Relaxed structures: YSc4N5

Films of YSc4N5 with (100) faces were cut to different thicknesses. Each has the bulk's composition, and bare surfaces. Indices refer to the conventional cell of the ordered crystal (C2/m). On the cubic axes of the simpler crystal in which Sc and Y aren't told apart, (100) is of the type {211}. The in-plane lattice was held at the bulk's, and all atoms relaxed.

The (100) surface of YSc4N5 (C2/m), 4.7 Å film, relaxed in PBE (Quantum ESPRESSO):
10
Lattice="7.9728 0 0 0 3.249 0 0 0 16.8447" pbc="T T F"
N 0.194 1.624 6.796
Sc 4.001 1.624 6.888
Sc 1.201 0 7.351
N 5.053 0 7.462
N 2.652 1.624 8.422
Y 6.638 1.624 8.422
N 0.251 0 9.383
Sc 4.102 0 9.494
Sc 1.303 1.624 9.957
N 5.11 1.624 10.049

The (100) surface of YSc4N5 (C2/m), 9.4 Å film, relaxed in PBE (Quantum ESPRESSO):
20
Lattice="7.9728 0 0 0 3.249 0 0 0 21.5361" pbc="T T F"
N 0.426 1.624 6.821
Sc 3.865 1.624 6.824
N 4.968 0 7.348
Sc 1.286 0 7.656
Y 6.698 1.624 8.158
N 2.776 1.624 8.525
Sc 3.951 0 9.44
N 7.97 0 9.39
N 5.317 1.624 10.323
Sc 1.318 1.624 10.406
Sc 6.638 0 11.13
N 2.638 0 11.213
Sc 4.004 1.624 12.096
N 7.959 1.624 12.146
N 5.18 0 13.011
Y 1.258 0 13.378
Sc 6.669 1.624 13.88
N 2.988 1.624 14.188
Sc 4.09 0 14.712
N 7.53 0 14.715

The (100) surface of YSc4N5 (C2/m), 14.1 Å film, relaxed in PBE (Quantum ESPRESSO):
30
Lattice="7.9728 0 0 0 3.249 0 0 0 26.2275" pbc="T T F"
N 0.394 1.624 6.807
Sc 3.876 1.624 6.837
N 4.974 0 7.361
Sc 1.276 0 7.613
Y 6.689 1.624 8.172
N 2.756 1.624 8.516
N 0.012 0 9.378
Sc 3.964 0 9.472
Sc 1.307 1.624 10.311
N 5.287 1.624 10.344
N 2.669 0 11.204
Sc 6.612 0 11.182
N 7.897 1.624 12.113
Sc 4.027 1.624 12.203
Y 1.317 0 13.114
N 5.304 0 13.114
Sc 6.581 1.624 14.025
N 2.71 1.624 14.114
Sc 3.995 0 15.045
N 7.938 0 15.024
Sc 1.328 1.624 15.916
N 5.321 1.624 15.884
N 2.623 0 16.849
Sc 6.644 0 16.755
N 7.851 1.624 17.711
Y 3.919 1.624 18.056
Sc 1.359 0 18.614
N 5.634 0 18.866
N 2.241 1.624 19.42
Sc 6.732 1.624 19.391

The (100) surface of YSc4N5 (C2/m), 18.8 Å film, relaxed in PBE (Quantum ESPRESSO):
40
Lattice="7.9728 0 0 0 3.249 0 0 0 30.919" pbc="T T F"
N 0.398 1.624 6.808
Sc 3.877 1.624 6.833
N 4.974 0 7.36
Sc 1.278 0 7.615
Y 6.691 1.624 8.173
N 2.76 1.624 8.515
N 0.01 0 9.377
Sc 3.963 0 9.466
Sc 1.309 1.624 10.316
N 5.293 1.624 10.344
N 2.663 0 11.197
Sc 6.615 0 11.186
N 7.908 1.624 12.117
Sc 4.032 1.624 12.186
Y 1.308 0 13.121
N 5.293 0 13.112
N 2.738 1.624 14.096
Sc 6.601 1.624 14.063
Sc 3.995 0 14.954
N 7.901 0 15.029
N 5.359 1.624 15.89
Sc 1.291 1.624 15.965
N 2.548 0 16.823
Sc 6.658 0 16.856
Y 3.978 1.624 17.798
N 7.967 1.624 17.807
Sc 1.254 0 18.733
N 5.352 0 18.802
N 2.623 1.624 19.721
Sc 6.644 1.624 19.733
Sc 3.977 0 20.603
N 7.967 0 20.574
Sc 1.323 1.624 21.453
N 5.276 1.624 21.542
N 2.526 0 22.404
Y 6.568 0 22.746
Sc 4.009 1.624 23.304
N 0.312 1.624 23.559
Sc 1.409 0 24.086
N 4.888 0 24.111
